Relaxed structures: Ir3Rh

Films of Ir3Rh with (111) faces were cut to different thicknesses. Each has the bulk's composition, and bare surfaces. The in-plane lattice was held at the bulk's, and all atoms relaxed.

Ir3Rh (Pm-3m), relaxed in r2SCAN:
{"group": "Pm-3m", "cell": {"a": 3.832}, "sites": [["Ir", "3c", 0, 0.5, 0.5], ["Rh", "1a", 0, 0, 0]]}

The (111) surface of Ir3Rh (Pm-3m), 4.4 Å film, relaxed in r2SCAN:
8
Lattice="5.4194 0 0 -2.7097 4.6933 0 0 0 15.2044" pbc="T T F"
Rh 2.71 1.564 6.465
Ir 0 1.574 6.557
Ir -1.347 3.906 6.557
Ir 1.347 3.906 6.557
Ir 1.363 0.787 8.648
Ir 4.056 0.787 8.648
Ir 2.71 3.12 8.648
Rh 0 3.129 8.739

The (111) surface of Ir3Rh (Pm-3m), 4.4 Å film, relaxed in PBEsol:
8
Lattice="5.3976 0 0 -2.6988 4.6744 0 0 0 15.2044" pbc="T T F"
Rh 2.699 1.558 6.481
Ir 0 1.566 6.556
Ir -1.342 3.891 6.556
Ir 1.342 3.891 6.556
Ir 1.356 0.783 8.648
Ir 4.041 0.783 8.648
Ir 2.699 3.108 8.648
Rh 0 3.116 8.723

The (111) surface of Ir3Rh (Pm-3m), 8.8 Å film, relaxed in r2SCAN:
16
Lattice="5.4194 0 0 -2.7097 4.6933 0 0 0 19.6133" pbc="T T F"
Ir 0 1.566 6.546
Rh 2.71 1.564 6.538
Ir -1.354 3.91 6.546
Ir 1.354 3.91 6.546
Ir 1.356 0.783 8.715
Ir 4.064 0.783 8.715
Rh 0 3.129 8.725
Ir 2.71 3.128 8.715
Rh 0 0 10.888
Ir 2.71 0.001 10.898
Ir 1.356 2.346 10.898
Ir 4.064 2.346 10.898
Ir 0 1.563 13.067
Rh 2.71 1.564 13.075
Ir -1.356 3.912 13.067
Ir 1.356 3.912 13.067

The (111) surface of Ir3Rh (Pm-3m), 8.8 Å film, relaxed in PBEsol:
16
Lattice="5.3976 0 0 -2.6988 4.6744 0 0 0 19.6133" pbc="T T F"
Ir 0 1.559 6.557
Rh 2.699 1.558 6.553
Ir -1.348 3.895 6.557
Ir 1.348 3.895 6.557
Ir 1.35 0.78 8.717
Ir 4.047 0.78 8.717
Rh 0 3.116 8.726
Ir 2.699 3.115 8.717
Rh 0 0 10.887
Ir 2.699 0.001 10.897
Ir 1.35 2.337 10.897
Ir 4.047 2.337 10.897
Ir 0 1.557 13.057
Rh 2.699 1.558 13.061
Ir -1.351 3.896 13.057
Ir 1.351 3.896 13.057

The (111) surface of Ir3Rh (Pm-3m), 13.2 Å film, relaxed in r2SCAN:
24
Lattice="5.4194 0 0 -2.7097 4.6933 0 0 0 24.0222" pbc="T T F"
Ir 0 1.568 6.541
Rh 2.71 1.564 6.517
Ir -1.352 3.909 6.541
Ir 1.352 3.909 6.541
Ir 1.357 0.784 8.692
Ir 4.062 0.784 8.692
Rh 0 3.129 8.725
Ir 2.71 3.126 8.692
Rh 0 0 10.902
Ir 2.71 0.002 10.899
Ir 1.357 2.346 10.899
Ir 4.063 2.346 10.899
Ir 0 1.562 13.123
Rh 2.71 1.564 13.12
Ir -1.357 3.912 13.123
Ir 1.357 3.912 13.123
Ir 1.353 0.781 15.331
Ir 4.067 0.781 15.331
Rh 0 3.129 15.297
Ir 2.71 3.132 15.331
Rh 0 0 17.506
Ir -1.352 2.349 17.482
Ir 1.352 2.349 17.482
Ir 0 4.69 17.482

The (111) surface of Ir3Rh (Pm-3m), 13.2 Å film, relaxed in PBEsol:
24
Lattice="5.3976 0 0 -2.6988 4.6744 0 0 0 24.0222" pbc="T T F"
Rh 2.699 1.558 6.539
Ir 0 1.561 6.558
Ir -1.347 3.894 6.558
Ir 1.347 3.894 6.558
Ir 1.352 0.78 8.704
Ir 4.046 0.78 8.704
Rh 0 3.116 8.732
Ir 2.699 3.114 8.704
Rh 0 0 10.906
Ir 2.699 0.002 10.904
Ir 1.351 2.336 10.904
Ir 4.047 2.336 10.904
Ir 0 1.557 13.118
Rh 2.699 1.558 13.116
Ir -1.351 3.896 13.118
Ir 1.351 3.896 13.118
Ir 1.347 0.778 15.318
Ir 4.05 0.778 15.318
Rh 0 3.116 15.291
Ir 2.699 3.119 15.318
Rh 0 0 17.484
Ir -1.347 2.339 17.464
Ir 1.347 2.339 17.464
Ir 0 4.671 17.464

The (111) surface of Ir3Rh (Pm-3m), 17.6 Å film, relaxed in r2SCAN:
32
Lattice="5.4194 0 0 -2.7097 4.6933 0 0 0 28.4311" pbc="T T F"
Ir 0 1.568 6.53
Rh 2.71 1.564 6.511
Ir -1.352 3.909 6.53
Ir 1.352 3.909 6.53
Ir 1.357 0.783 8.687
Ir 4.062 0.783 8.687
Rh 0 3.129 8.706
Ir 2.71 3.126 8.687
Rh 0 0 10.889
Ir 2.71 0.001 10.889
Ir 1.356 2.346 10.889
Ir 4.063 2.346 10.889
Ir 0 1.566 13.109
Rh 2.71 1.564 13.11
Ir -1.354 3.911 13.109
Ir 1.354 3.911 13.109
Ir 1.356 0.783 15.323
Ir 4.064 0.783 15.323
Rh 0 3.129 15.321
Ir 2.71 3.128 15.323
Rh 0 0 17.542
Ir -1.354 2.347 17.542
Ir 1.354 2.347 17.542
Ir 0 4.692 17.542
Ir 0 1.567 19.744
Rh 2.71 1.564 19.725
Ir -1.353 3.91 19.744
Ir 1.353 3.91 19.744
Ir 1.358 0.784 21.901
Ir 4.061 0.784 21.901
Rh 0 3.129 21.92
Ir 2.71 3.125 21.901

The (111) surface of Ir3Rh (Pm-3m), 17.6 Å film, relaxed in PBEsol:
32
Lattice="5.3976 0 0 -2.6988 4.6744 0 0 0 28.4311" pbc="T T F"
Rh 2.699 1.558 6.545
Ir 0 1.561 6.557
Ir -1.347 3.894 6.557
Ir 1.347 3.894 6.557
Ir 1.351 0.78 8.709
Ir 4.046 0.78 8.709
Rh 0 3.116 8.723
Ir 2.699 3.114 8.709
Rh 0 0 10.903
Ir 2.699 0.001 10.903
Ir 1.351 2.337 10.903
Ir 4.047 2.337 10.903
Ir 0 1.559 13.112
Rh 2.699 1.558 13.114
Ir -1.349 3.895 13.112
Ir 1.349 3.895 13.112
Ir 1.35 0.78 15.319
Ir 4.047 0.78 15.319
Rh 0 3.116 15.318
Ir 2.699 3.115 15.319
Rh 0 0 17.528
Ir -1.348 2.338 17.528
Ir 1.348 2.338 17.528
Ir 0 4.673 17.528
Ir 0 1.56 19.722
Rh 2.699 1.558 19.708
Ir -1.348 3.894 19.722
Ir 1.348 3.894 19.722
Ir 1.352 0.781 21.874
Ir 4.045 0.781 21.874
Rh 0 3.116 21.886
Ir 2.699 3.113 21.874
